Crystal record: BaZrS3 (P3m1)

This crystal was modelled from SrHfS3 (P3m1; itself made from La2O3 by substitution) by replacing Sr by Ba, then replacing Hf by Zr.

Structure relaxed by PBEsol in the program VASP. Also run on that structure: G0W0@LDA (ABINIT). Relaxed separately: the machine-learned potential MACE-MPA-0.

Computing times, on virtual CPUs of a shared server
Method | k-points | One run
PBEsol (VASP) | 10×10×6 | not given
HSE06@PBE (GPAW) | 6×6×3 | 3.8 min on 2 CPUs
G0W0@LDA (ABINIT) | 5×5×3 | not given
MACE-MPA-0 | n/a | under 1 s on 1 CPU
One run is the wall time to compute the 5-atom cell from scratch, at fixed geometry with those k-points, plus any analysis of its bands, orbitals and charges, which differs between methods.

The G0W0@LDA k-mesh misses a band edge, which was reached by a step of 0.36 eV along the PBEsol bands. The formation energy's elemental references include the S8 molecule.

data_BaZrS3
_symmetry_space_group_name_H-M 'P3m1'
_symmetry_Int_Tables_number 156
_cell_length_a 4.471
_cell_length_b 4.471
_cell_length_c 7.151
_cell_angle_alpha 90
_cell_angle_beta 90
_cell_angle_gamma 120
loop_
_atom_site_label
_atom_site_fract_x
_atom_site_fract_y
_atom_site_fract_z
S1 0.3333 0.6667 0.4084
S2 0 0 0.7244
S3 0.6667 0.3333 0.9327
Ba1 0 0 0.1919
Zr1 0.3333 0.6667 0.7427

At 0 K, local-orbital optB88-vdW in the program CP2K finds no imaginary vibration at the zone centre, though MACE-MPA-0 finds it unstable against strain.

Property | Method and value
Band gap (eV) | PBEsol gives 1.22, G0W0@LDA gives 2.23
Formation energy (eV/atom) | PBEsol gives −1.639, MACE-MPA-0 gives −1.524
Volume per atom (Å³) | PBEsol gives 24.76, MACE-MPA-0 gives 25.77
Harmonic-mean electron mass (m_e) | PBEsol gives 0.761
Harmonic-mean hole mass (m_e) | PBEsol gives 0.89

In PBEsol the gap is indirect; the valence edge is mainly S p; the conduction edge is mainly Zr d.

A sample of this composition has been made, with a cell that fits Pnma (Niu et al., 2016).